Relaxed structures: CrPd12

In CrPd12, every Pd atom was replaced by Al or Pt. Each began in the structure of CrPd12, and the atoms and the lattice relaxed within its symmetry.

CrAl12 (Im-3), relaxed in PBEsol (our DFT code):
{"group": "Im-3", "cell": {"a": 7.458}, "sites": [["Al", "24g", 0, 0.305, 0.184], ["Cr", "2a", 0, 0, 0]]}

CrPt12 (Im-3), spin-polarized, not the ground state, relaxed in r2SCAN (VASP) (doubtful):
{"group": "Im-3", "cell": {"a": 7.395}, "sites": [["Cr", "2a", 0, 0, 0], ["Pt", "24g", 0, 0.309, 0.1838]]}

CrAl12 (Im-3), held on the lattice of CrPd12, relaxed in PBEsol (our DFT code):
{"group": "Im-3", "cell": {"a": 7.271}, "sites": [["Al", "24g", 0, 0.3071, 0.1828], ["Cr", "2a", 0, 0, 0]]}

CrAl12 (Im-3), held on the lattice of CrPd12, relaxed in r2SCAN (VASP):
{"group": "Im-3", "cell": {"a": 7.364}, "sites": [["Al", "24g", 0, 0.3054, 0.1839], ["Cr", "2a", 0, 0, 0]]}
